Monoclinic CsRb3Ag2PAs from first principles

This crystal was derived from Cs4Ag2PAs (Amm2) by replacing 75% of the Cs by Rb in an ordered pattern.

HSE06: hybrid DFT (VASP), gave the structure
r2SCAN: meta-GGA DFT (VASP), relaxed for itself
MACE-MPA-0: machine-learned potential, relaxed for itself
Hartree-Fock: Hartree-Fock theory (VASP), at the HSE06 geometry

Computing times, on virtual CPUs of a shared AMD EPYC server
Method | k-points | One run
HSE06 (VASP) | 3×3×3 | 6.5 min on 16 CPUs
r2SCAN (VASP) | 4×4×4 | 3.6 min on 2 CPUs
Hartree-Fock (VASP) | 2×2×2 | 3.7 min on 4 CPUs
MACE-MPA-0 | n/a | under 1 s on 1 CPU
One run is the wall time to compute the 8-atom cell from scratch, at fixed geometry with those k-points, plus any analysis of its bands, orbitals and charges, which differs between methods. Semilocal runs correct the energies, forces and stresses of HSE06 (VASP) for a coarse k-mesh, and a single run's time leaves them out.

The formation energy's elemental references include orthorhombic P. Hartree-Fock is exact exchange with no correlation, and so no screening. Hartree-Fock typically makes a semiconductor's gap 5.9 eV too wide. The HSE06 k-mesh is coarse, which can put its gap about 0.05 eV off.

Band gap (eV): HSE06 gives 1.65, r2SCAN gives 1.33, Hartree-Fock gives 6.69
Formation energy (eV/atom): HSE06 gives −0.368, r2SCAN gives −0.441, MACE-MPA-0 gives −0.326
Volume per atom (Å³): HSE06 gives 33.92, r2SCAN gives 33.27, MACE-MPA-0 gives 33.88
Bulk modulus (GPa): MACE-MPA-0 gives 19
Harmonic-mean electron mass (m_e): r2SCAN gives 0.385
Harmonic-mean hole mass (m_e): r2SCAN gives 1.87

In HSE06 the gap is direct; the valence edge is mainly As p, P p and Ag d.

At 0 K, MACE-MPA-0 finds no imaginary vibration in a supercell of 64 atoms. Its HSE06 energy of mixing from Cs4Ag2PAs and Rb4Ag2PAs in the Amm2 structure is +5 meV/atom.

The crystal is monoclinic (Pm). Its primitive cell in POSCAR format:
CsRb3Ag2PAs
1.0
0 0 6.3109
-6.7625 -0.1372 0
1.9266 -6.3197 0
P As Ag Rb Cs
1 1 2 3 1
Direct
0.5 0.8956 0.8844
0 0.4016 0.418
0.2552 0.6557 0.6534
0.7448 0.6557 0.6534
0 0.1699 0.8395
0.5 0.4649 0.1152
0.5 0.1281 0.4608
0 0.8366 0.1834